Relaxed structures: ZrW2

One point defect at a time was put into ZrW2: Zr vacancy; W-on-Zr antisite. The perfect cell has 24 atoms. Its lattice was held, and the atoms relaxed.

ZrW2 (Fd-3m), relaxed in rev-vdW-DF2 (CP2K):
{"group": "Fd-3m", "origin": 2, "cell": {"a": 7.617}, "sites": [["W", "16d", 0, 0, 0.5], ["Zr", "8a", 0.125, 0.125, 0.125]]}

A neutral Zr vacancy in ZrW2 (Fd-3m), 24-atom cell, relaxed in r2SCAN (VASP):
{"group": "P-43m", "cell": {"a": 7.636}, "sites": [["W", "4e", 0.3746, 0.3746, 0.3746], ["W", "12i", 0.125, 0.125, 0.3744], ["Zr", "3c", 0, 0.5, 0.5], ["Zr", "4e", 0.2489, 0.2489, 0.7511]]}

A neutral Zr vacancy in ZrW2 (Fd-3m), 24-atom cell, relaxed in PBE (VASP):
{"group": "P-43m", "cell": {"a": 7.657}, "sites": [["W", "4e", 0.3748, 0.3748, 0.3748], ["W", "12i", 0.1251, 0.1251, 0.3745], ["Zr", "3c", 0, 0.5, 0.5], ["Zr", "4e", 0.2485, 0.2485, 0.7515]]}

A neutral Zr vacancy in ZrW2 (Fd-3m), 24-atom cell, relaxed in rev-vdW-DF2 (CP2K):
{"group": "P-43m", "cell": {"a": 7.617}, "sites": [["W", "4e", 0.3748, 0.3748, 0.3748], ["W", "12i", 0.1249, 0.1249, 0.3743], ["Zr", "3c", 0, 0.5, 0.5], ["Zr", "4e", 0.2482, 0.2482, 0.7518]]}

A neutral W-on-Zr antisite in ZrW2 (Fd-3m), 24-atom cell, relaxed in r2SCAN (VASP):
{"group": "P-43m", "cell": {"a": 7.636}, "sites": [["W", "1a", 0, 0, 0], ["W", "4e", 0.374, 0.374, 0.374], ["W", "12i", 0.1236, 0.1236, 0.373], ["Zr", "3c", 0, 0.5, 0.5], ["Zr", "4e", 0.2493, 0.2493, 0.7507]]}

A neutral W-on-Zr antisite in ZrW2 (Fd-3m), 24-atom cell, relaxed in PBE (VASP):
{"group": "P-43m", "cell": {"a": 7.657}, "sites": [["W", "1a", 0, 0, 0], ["W", "4e", 0.3741, 0.3741, 0.3741], ["W", "12i", 0.1237, 0.1237, 0.3731], ["Zr", "3c", 0, 0.5, 0.5], ["Zr", "4e", 0.2492, 0.2492, 0.7508]]}

A neutral W-on-Zr antisite in ZrW2 (Fd-3m), 24-atom cell, relaxed in rev-vdW-DF2 (CP2K):
{"group": "P-43m", "cell": {"a": 7.617}, "sites": [["W", "1a", 0, 0, 0], ["W", "4e", 0.3741, 0.3741, 0.3741], ["W", "12i", 0.1237, 0.1237, 0.3731], ["Zr", "3c", 0, 0.5, 0.5], ["Zr", "4e", 0.2492, 0.2492, 0.7508]]}
